Relaxed structures: Ba2SnTiO6

Biaxial strain was applied to Ba2SnTiO6 in the (110) plane. Positive strain is tensile. The atoms and the rest of the lattice relaxed, so that the only stress is the imposed one.

Ba2SnTiO6 (P4/mmm), -1% biaxial strain in the (110) plane, relaxed in PBEsol (VASP):
{"group": "Cmmm", "cell": {"a": 5.679, "b": 5.773, "c": 7.995}, "sites": [["Ba", "4k", 0, 0, 0.2577], ["O", "4e", 0.25, 0.25, 0], ["O", "4f", 0.25, 0.25, 0.5], ["O", "4l", 0, 0.5, 0.2594], ["Sn", "2b", 0, 0.5, 0], ["Ti", "2c", 0, 0.5, 0.5]]}

Ba2SnTiO6 (P4/mmm), -0.5% biaxial strain in the (110) plane, relaxed in PBEsol (VASP):
{"group": "Cmmm", "cell": {"a": 5.708, "b": 5.754, "c": 8.035}, "sites": [["Ba", "4k", 0, 0, 0.2579], ["O", "4e", 0.25, 0.25, 0], ["O", "4f", 0.25, 0.25, 0.5], ["O", "4l", 0, 0.5, 0.2595], ["Sn", "2b", 0, 0.5, 0], ["Ti", "2c", 0, 0.5, 0.5]]}

Ba2SnTiO6 (P4/mmm), +0.5% biaxial strain in the (110) plane, relaxed in PBEsol (VASP):
{"group": "Cmmm", "cell": {"a": 5.719, "b": 5.765, "c": 8.116}, "sites": [["Ba", "4k", 0, 0, 0.2418], ["O", "4e", 0.25, 0.25, 0], ["O", "4f", 0.25, 0.25, 0.5], ["O", "4l", 0, 0.5, 0.2402], ["Sn", "2c", 0, 0.5, 0.5], ["Ti", "2b", 0, 0.5, 0]]}

Ba2SnTiO6 (P4/mmm), +1% biaxial strain in the (110) plane, relaxed in PBEsol (VASP):
{"group": "Cmmm", "cell": {"a": 5.702, "b": 5.794, "c": 8.157}, "sites": [["Ba", "4k", 0, 0, 0.2417], ["O", "4e", 0.25, 0.25, 0], ["O", "4f", 0.25, 0.25, 0.5], ["O", "4l", 0, 0.5, 0.2401], ["Sn", "2c", 0, 0.5, 0.5], ["Ti", "2b", 0, 0.5, 0]]}

Ba2SnTiO6 (P4/mmm), +1% biaxial strain in the (110) plane, other dimensions held, relaxed in PBEsol (VASP):
{"group": "Cmmm", "cell": {"a": 5.736, "b": 5.794, "c": 8.157}, "sites": [["Ba", "4k", 0, 0, 0.2416], ["O", "4e", 0.25, 0.25, 0], ["O", "4f", 0.25, 0.25, 0.5], ["O", "4l", 0, 0.5, 0.24], ["Sn", "2c", 0, 0.5, 0.5], ["Ti", "2b", 0, 0.5, 0]]}
